Computed properties of Ca6Sc2Cu5Au3 (I4mm)

This crystal was derived from Ca3ScAu4 (P4/mmm) by replacing 62.5% of the Au by Cu in an ordered pattern.

We optimised the atoms and lattice with plane-wave r2SCAN in VASP, keeping the symmetry. For comparison we relaxed it with PBEsol (VASP) and the machine-learned potential SevenNet-0.

Computing times, on virtual CPUs of a shared Intel Xeon server
Method | k-points | One run
r2SCAN (VASP) | 7×7×7 | 5.9 min on 16 CPUs
PBEsol (VASP) | 7×7×7 | 3.8 min on 12 CPUs
TM (VASP) | 7×7×7 | 57 min on 12 CPUs
SevenNet-0 | n/a | under 1 s on 1 CPU
One run is the wall time to compute the 16-atom cell from scratch, at fixed geometry with those k-points, plus any analysis of its bands, orbitals and charges, which differs between methods.

The density of states is a broadened average over interpolated bands, and can be 20% or more from the value at the Fermi level itself.

Formation energy (eV/atom): r2SCAN gives −0.350, PBEsol gives −0.328, SevenNet-0 gives −0.386
Volume per atom (Å³): r2SCAN gives 21.43, PBEsol gives 20.77, SevenNet-0 gives 21.74
Bulk modulus (GPa): SevenNet-0 gives 54
Density of states within 0.4 eV of E_F (states/eV per atom): r2SCAN gives 0.65, PBEsol gives 0.67

It has no band gap in r2SCAN.

At 0 K, SevenNet-0 finds no imaginary vibration in a supercell of 64 atoms.

The crystal is tetragonal (I4mm). Its primitive cell in POSCAR format:
Ca6Sc2Cu5Au3
1.0
3.4822 -3.4822 0
3.4822 3.4822 0
-3.4822 0 14.1413
Ca Sc Cu Au
6 2 5 3
Direct
0.9992 0.9992 0.9984
0.4992 0.4992 0.9984
0.1288 0.1288 0.2576
0.6288 0.6288 0.2576
0.3716 0.3716 0.7432
0.8716 0.8716 0.7432
0.2503 0.2503 0.5006
0.7503 0.7503 0.5006
0.0622 0.5622 0.1244
0.4356 0.9356 0.8712
0.9371 0.4371 0.8742
0.7008 0.2008 0.4017
0.3002 0.8002 0.6004
0.5636 0.0636 0.1273
0.1997 0.6997 0.3995
0.8009 0.3009 0.6018